Crystal record: KLuIn2Br6 (R3)

This crystal was built from KYIn2Br6 (R3) by replacing Y by Lu.

Our DFT code relaxed the cell in r2SCAN, with our DFT code's soft PAW datasets, plane waves to 500 eV, Gaussian smearing of 0.02 eV. A copy was also relaxed with the hybrid HSE06 (our DFT code), PBEsol (our DFT code) and the hybrid HISS+SOC (our DFT code).

Computing times, on virtual CPUs of a shared Intel Xeon server
Method | k-points | One run
r2SCAN (our DFT code) | 4×4×4 | 73 s on 4 CPUs
PBEsol (our DFT code) | 4×4×4 | 74 s on 1 CPU
r2SCAN+rVV10 (our DFT code) | 4×4×4 | 1.9 min on 1 CPU
mTASK (VASP) | 4×4×4 | not given
HSE06 (our DFT code) | 2×2×2 | 2.1 min on 1 CPU
HISS+SOC (our DFT code) | 2×2×2 | 2.6 min on 8 CPUs
One run is the wall time to compute the 10-atom cell from scratch, at fixed geometry with those k-points, plus any analysis of its bands, orbitals and charges, which differs between methods. Semilocal runs correct the energies, forces and stresses of HSE06 (our DFT code) and HISS+SOC (our DFT code) for a coarse k-mesh, and a single run's time leaves them out.

The formation energy's elemental references include the Br2 molecule. HISS is a doubly range-separated hybrid on PBE, with exact exchange only at middle range. The HSE06 k-mesh is coarse, which can put its gap about 0.05 eV off.

The crystal is trigonal (R3). Its primitive cell in fractional coordinates:
a, b, c = 8.051, 8.051, 8.051 Å; α, β, γ = 60.4°, 60.4°, 60.4°
K 0.9978 0.9978 0.9978
Br 0.1827 0.3705 0.7432
Br 0.3705 0.7432 0.1827
Br 0.7432 0.1827 0.3705
Br 0.6204 0.3144 0.8474
Br 0.3144 0.8474 0.6204
Br 0.8474 0.6204 0.3144
Lu 0.5062 0.5062 0.5062
In 0.7168 0.7168 0.7168
In 0.2092 0.2092 0.2092

K has 6 Br at 3.18 to 3.28 Å; Lu has 6 Br at 2.73 to 2.77 Å; In has 6 Br at 3.24 to 3.43 Å.

At 0 K, r2SCAN finds no imaginary vibration at the zone centre.

Property | r2SCAN | HSE06 | PBEsol | HISS+SOC
Band gap (eV) | 3.82 | 4.27 | 3.20 | 4.45
Formation energy (eV/atom) | −1.637 | −1.542 | −1.441 | n/a
Volume per atom (Å³) | 37.23 | 38.89 | 36.18 | 38.19
Mean static permittivity | n/a | n/a | 11.0 | n/a
Bulk modulus (GPa) | n/a | 12 | 14 | n/a
Harmonic-mean electron mass (m_e) | n/a | 1.026 | 0.947 | n/a

In r2SCAN the valence edge is mainly Br p and In s.